Relaxed structures: CaAuSb

In CaAuSb, every Sb atom was replaced by P, As or Bi. Each began in the structure of CaAuSb, and the atoms and the lattice relaxed within its symmetry.

CaAuBi (P63mc), relaxed in PBEsol:
{"group": "P6_3mc", "cell": {"a": 4.776, "c": 7.717}, "sites": [["Au", "2b", "1/3", "2/3", 0.1804], ["Bi", "2b", "1/3", "2/3", 0.7857], ["Ca", "2a", 0, 0, 0.0072]]}

CaAuBi (P63mc), held on the lattice of CaAuSb, relaxed in PBEsol:
{"group": "P6_3mc", "cell": {"a": 4.65, "c": 7.599}, "sites": [["Au", "2b", "1/3", "2/3", 0.1826], ["Bi", "2b", "1/3", "2/3", 0.7864], ["Ca", "2a", 0, 0, 0.0041]]}

CaAuBi (P63mc), held on the lattice of CaAuSb, relaxed in r2SCAN:
{"group": "P6_3mc", "cell": {"a": 4.65, "c": 8.05}, "sites": [["Au", "2b", "1/3", "2/3", 0.1829], ["Bi", "2b", "1/3", "2/3", 0.7844], ["Ca", "2a", 0, 0, 0.0059]]}
